Relaxed structures: ScGaN2

The amount of Si in ScGaN2 was varied, by putting it in place of one N atom in cells of 28, 16 and 8 atoms. In each cell the atoms and the lattice relaxed.

Si substituting for N in ScGaN2 (R-3m), 7.14% Si, spin-polarized, relaxed in PBE (VASP):
{"group": "R3", "cell": {"a": 8.557, "c": 15.174}, "sites": [["Ga", "3a", 0, 0, 0.0006], ["Ga", "9b", 0.0419, 0.4345, 0.3417], ["Ga", "9b", 0.137, 0.6925, 0.0044], ["N", "3a", 0, 0, 0.2552], ["N", "9b", 0.0348, 0.2251, 0.415], ["N", "9b", 0.0412, 0.2317, 0.9161], ["N", "9b", 0.1268, 0.7195, 0.2436], ["N", "9b", 0.146, 0.706, 0.7461], ["Sc", "3a", 0, 0, 0.5129], ["Sc", "9b", 0.0502, 0.2372, 0.1698], ["Sc", "9b", 0.1306, 0.7079, 0.5045], ["Si", "3a", 0, 0, 0.7075]]}

Si substituting for N in ScGaN2 (R-3m), 12.5% Si, spin-polarized, relaxed in PBE (VASP):
{"group": "R3m", "cell": {"a": 6.696, "c": 15.216}, "sites": [["Ga", "3a", 0, 0, 0.0256], ["Ga", "9b", 0.1958, 0.3916, 0.3136], ["N", "3a", 0, 0, 0.7399], ["N", "9b", 0.0107, 0.5054, 0.2466], ["N", "9b", 0.034, 0.517, 0.7641], ["Sc", "3a", 0, 0, 0.4753], ["Sc", "9b", 0.0158, 0.5079, 0.4981], ["Si", "3a", 0, 0, 0.2921]]}

Si substituting for N in ScGaN2 (R-3m), 25% Si, relaxed in PBE (VASP):
8
Lattice="0 1.5719 -2.7226 0 1.5719 2.7226 11.6199 0 -1.8151" pbc="T T T"
Si 4.414 1.572 -2.723
Sc 8.929 1.572 -2.723
N 1.017 1.572 -0.908
Ga 6.42 1.572 -0.908
N 10.227 1.572 -0.908
Sc 2.257 1.572 0.908
N 7.612 1.572 0.908
Ga 11.413 1.572 0.908
